Relaxed structures: Sr2CaRuO6

In Sr2CaRuO6, every O atom was replaced by S or Se. Each began in the structure of Sr2CaRuO6, and the atoms and the lattice relaxed within its symmetry.

Sr2CaRuO6 (I4/m), spin-polarized, relaxed in rev-vdW-DF2 (VASP):
{"group": "I4/m", "cell": {"a": 5.691, "c": 8.386}, "sites": [["Ca", "2a", 0, 0, 0], ["O", "4e", 0, 0, 0.2677], ["O", "8h", 0.1646, 0.7076, 0.5], ["Ru", "2b", 0, 0, 0.5], ["Sr", "4d", 0, 0.5, 0.25]]}

Sr2CaRuO6 (I4/m), spin-polarized, relaxed in mBEEF (VASP):
{"group": "I4/m", "cell": {"a": 5.722, "c": 8.467}, "sites": [["Ca", "2a", 0, 0, 0], ["O", "4e", 0, 0, 0.2693], ["O", "8h", 0.1595, 0.7103, 0.5], ["Ru", "2b", 0, 0, 0.5], ["Sr", "4d", 0, 0.5, 0.25]]}

Sr2CaRuO6 (I4/m), spin-polarized, relaxed in r2SCAN+D3(BJ)-ATM (our DFT code):
{"group": "I4/m", "cell": {"a": 5.663, "c": 8.382}, "sites": [["Ca", "2a", 0, 0, 0], ["O", "4e", 0, 0, 0.2679], ["O", "8h", 0.1625, 0.7076, 0.5], ["Ru", "2b", 0, 0, 0.5], ["Sr", "4d", 0, 0.5, 0.25]]}

Sr2CaRuS6 (I4/m), unstable to distortion according to a learned potential, relaxed in PBEsol (our DFT code):
{"group": "I4/m", "cell": {"a": 6.262, "c": 10.996}, "sites": [["Ca", "2a", 0, 0, 0], ["Ru", "2b", 0, 0, 0.5], ["S", "4e", 0, 0, 0.2694], ["S", "8h", 0.1031, 0.6401, 0.5], ["Sr", "4d", 0, 0.5, 0.25]]}

Sr2CaRuS6 (I4/m), unstable to distortion according to a learned potential, relaxed in HSE06 (our DFT code):
{"group": "I4/m", "cell": {"a": 6.303, "c": 11.186}, "sites": [["Ca", "2a", 0, 0, 0], ["Ru", "2b", 0, 0, 0.5], ["S", "4e", 0, 0, 0.2698], ["S", "8h", 0.1017, 0.6359, 0.5], ["Sr", "4d", 0, 0.5, 0.25]]}

Sr2CaRuSe6 (I4/m), unstable to distortion according to a learned potential, relaxed in PBEsol (our DFT code):
{"group": "I4/m", "cell": {"a": 6.653, "c": 11.364}, "sites": [["Ca", "2a", 0, 0, 0], ["Ru", "2b", 0, 0, 0.5], ["Se", "4e", 0, 0, 0.2685], ["Se", "8h", 0.1125, 0.6501, 0.5], ["Sr", "4d", 0, 0.5, 0.25]]}

Sr2CaRuSe6 (I4/m), unstable to distortion according to a learned potential, relaxed in rev-vdW-DF2 (VASP):
{"group": "I4/m", "cell": {"a": 6.711, "c": 11.468}, "sites": [["Ca", "2a", 0, 0, 0], ["Ru", "2b", 0, 0, 0.5], ["Se", "4e", 0, 0, 0.2668], ["Se", "8h", 0.114, 0.6502, 0.5], ["Sr", "4d", 0, 0.5, 0.25]]}

Sr2CaRuSe6 (I4/m), unstable to distortion according to a learned potential, relaxed in mBEEF (VASP):
{"group": "I4/m", "cell": {"a": 6.722, "c": 11.685}, "sites": [["Ca", "2a", 0, 0, 0], ["Ru", "2b", 0, 0, 0.5], ["Se", "4e", 0, 0, 0.2679], ["Se", "8h", 0.1077, 0.6478, 0.5], ["Sr", "4d", 0, 0.5, 0.25]]}

Sr2CaRuSe6 (I4/m), unstable to distortion according to a learned potential, relaxed in r2SCAN+D3(BJ)-ATM (our DFT code):
{"group": "I4/m", "cell": {"a": 6.674, "c": 11.515}, "sites": [["Ca", "2a", 0, 0, 0], ["Ru", "2b", 0, 0, 0.5], ["Se", "4e", 0, 0, 0.2664], ["Se", "8h", 0.1113, 0.6476, 0.5], ["Sr", "4d", 0, 0.5, 0.25]]}

Sr2CaRuSe6 (I4/m), unstable to distortion according to a learned potential, relaxed in HSE06 (our DFT code):
{"group": "I4/m", "cell": {"a": 6.676, "c": 11.603}, "sites": [["Ca", "2a", 0, 0, 0], ["Ru", "2b", 0, 0, 0.5], ["Se", "4e", 0, 0, 0.269], ["Se", "8h", 0.1098, 0.6457, 0.5], ["Sr", "4d", 0, 0.5, 0.25]]}
